Crystal record: CsYMg8 (C2/m)

This crystal was built from CsYZn8 (C2/m; itself made from BaAl4 by substitution) by replacing Zn by Mg.

How was it computed?
Our DFT code relaxed the cell in PBE, with our DFT code's soft PAW datasets, plane waves to 420 eV, Gaussian smearing of 0.1 eV. A copy was also relaxed with the machine-learned potential PET-OMat-S.

Computing times, on virtual CPUs of a shared Intel Xeon (Granite Rapids) server
Method | k-points | One run
PBE (our DFT code) | 8×8×4 | 4.6 min on 1 CPU
r2SCAN (our DFT code) | 8×8×4 | 2.7 min on 2 CPUs
PET-OMat-S | n/a | under 1 s on 1 CPU
One run is the wall time to compute the 10-atom cell from scratch, at fixed geometry with those k-points, plus any analysis of its bands, orbitals and charges, which differs between methods.

An atom moved by 1.0 Å as the cell relaxed, so its bonds may not be those that it was built with. The cell's proportions changed by 36% as it relaxed. The density of states is a broadened average over interpolated bands, and can be 20% or more from the value at the Fermi level itself.

Where are the atoms?
data_CsYMg8
_symmetry_space_group_name_H-M 'C2/m'
_symmetry_Int_Tables_number 12
_cell_length_a 14.857
_cell_length_b 5.169
_cell_length_c 8.147
_cell_angle_alpha 90
_cell_angle_beta 105.94
_cell_angle_gamma 90
loop_
_atom_site_label
_atom_site_fract_x
_atom_site_fract_y
_atom_site_fract_z
Mg1 0.7553 0 0.1551
Mg2 0.2053 0 0.4082
Mg3 0.3743 0 0.2472
Mg4 0.5926 0 0.3577
Y1 0 0 0.5
Cs1 0 0 0

What is known of its stability?
At 0 K, PET-OMat-S finds a vibration that is very soft or unstable. In PBE it is unstable against its elements.

What does the calculation predict?
Formation energy (eV/atom): PBE gives 0.146, PET-OMat-S gives 0.148
Volume per atom (Å³): PBE gives 30.08, PET-OMat-S gives 29.99
Bulk modulus (GPa): PET-OMat-S gives 19
Density of states at E_F (states/eV per atom): PBE gives 0.79

It has no band gap in PBE. Local-orbital PBEsol in the program SIESTA has no result, as its relaxation didn't settle in 14 steps.